Relaxed structures: ZnSe

Films of ZnSe with (010) faces were cut to different thicknesses. Each has the bulk's composition, and bare surfaces. The in-plane lattice was held at the bulk's, and all atoms relaxed.

ZnSe (Pmmn), relaxed in HSE06 (VASP):
{"group": "Pmmn", "origin": 2, "cell": {"a": 4.033, "b": 12.431, "c": 6.031}, "sites": [["Se", "2b", 0.25, 0.75, 0.1531], ["Se", "4e", 0.25, 0.096, 0.3386], ["Zn", "2a", 0.25, 0.25, 0.079], ["Zn", "4e", 0.25, 0.6049, 0.4264]]}

The (010) surface of ZnSe (Pmmn), 6.1 Å film, relaxed in HSE06 (VASP):
6
Lattice="6.0343 0 0 0 4.0335 0 0 0 16.7943" pbc="T T F"
Se 2.073 2.017 6.329
Zn 3.273 0 6.855
Se 5.189 0 8.397
Zn 0.679 2.017 8.397
Zn 3.273 0 9.939
Se 2.073 2.017 10.466

The (010) surface of ZnSe (Pmmn), 6.1 Å film, relaxed in PBEsol (VASP):
6
Lattice="5.9786 0 0 0 3.9905 0 0 0 16.7943" pbc="T T F"
Se 2.046 1.995 6.334
Zn 3.231 0 6.908
Se 5.161 0 8.397
Zn 0.69 1.995 8.397
Zn 3.231 0 9.886
Se 2.046 1.995 10.46

The (010) surface of ZnSe (Pmmn), 6.1 Å film, relaxed in r2SCAN (VASP):
6
Lattice="5.9558 0 0 0 4.0086 0 0 0 16.7943" pbc="T T F"
Se 2.04 2.004 6.321
Zn 3.22 0 6.877
Se 5.132 0 8.397
Zn 0.69 2.004 8.397
Zn 3.22 0 9.918
Se 2.04 2.004 10.473

The (010) surface of ZnSe (Pmmn), 12.3 Å film, relaxed in HSE06 (VASP):
12
Lattice="6.0343 0 0 0 4.0335 0 0 0 22.9304" pbc="T T F"
Se 2.006 2.017 6.286
Zn 3.155 0 6.908
Zn 0.527 2.017 8.248
Se 5.118 0 8.352
Zn 3.512 0 10.217
Se 2.061 2.017 10.238
Se 3.974 0 12.693
Zn 2.522 2.017 12.714
Se 0.916 2.017 14.579
Zn 5.508 0 14.682
Zn 2.88 2.017 16.022
Se 4.028 0 16.644

The (010) surface of ZnSe (Pmmn), 18.4 Å film, relaxed in HSE06 (VASP):
18
Lattice="6.0343 0 0 0 4.0335 0 0 0 29.0665" pbc="T T F"
Se 2.032 2.017 6.234
Zn 3.187 0 6.842
Zn 0.56 2.017 8.205
Se 5.145 0 8.296
Zn 3.527 0 10.151
Se 2.08 2.017 10.208
Se 4.005 0 12.632
Zn 2.579 2.017 12.708
Zn 5.587 0 14.533
Se 0.948 2.017 14.533
Se 4.005 0 16.434
Zn 2.579 2.017 16.358
Zn 3.527 0 18.916
Se 2.08 2.017 18.858
Se 5.145 0 20.771
Zn 0.56 2.017 20.861
Zn 3.187 0 22.225
Se 2.032 2.017 22.832

The (010) surface of ZnSe (Pmmn), 18.4 Å film, relaxed in PBEsol (VASP):
18
Lattice="5.9786 0 0 0 3.9905 0 0 0 29.0665" pbc="T T F"
Se 2.015 1.995 6.323
Zn 3.148 0 6.98
Zn 0.567 1.995 8.279
Se 5.116 0 8.374
Zn 3.493 0 10.186
Se 2.056 1.995 10.262
Se 3.968 0 12.648
Zn 2.551 1.995 12.739
Zn 5.525 0 14.533
Se 0.926 1.995 14.533
Zn 2.551 1.995 16.327
Se 3.968 0 16.418
Se 2.056 1.995 18.804
Zn 3.493 0 18.881
Se 5.116 0 20.692
Zn 0.567 1.995 20.787
Zn 3.148 0 22.086
Se 2.015 1.995 22.744

The (010) surface of ZnSe (Pmmn), 18.4 Å film, relaxed in r2SCAN (VASP):
18
Lattice="5.9558 0 0 0 4.0086 0 0 0 29.0665" pbc="T T F"
Se 1.96 2.004 6.26
Zn 3.096 0 6.885
Zn 0.53 2.004 8.242
Se 5.048 0 8.317
Zn 3.445 0 10.156
Se 2.006 2.004 10.253
Se 4.041 0 12.612
Zn 2.625 2.004 12.724
Zn 5.575 0 14.533
Se 1.003 2.004 14.533
Zn 2.625 2.004 16.343
Se 4.041 0 16.455
Se 2.006 2.004 18.814
Zn 3.445 0 18.91
Se 5.048 0 20.749
Zn 0.53 2.004 20.825
Zn 3.096 0 22.181
Se 1.96 2.004 22.807
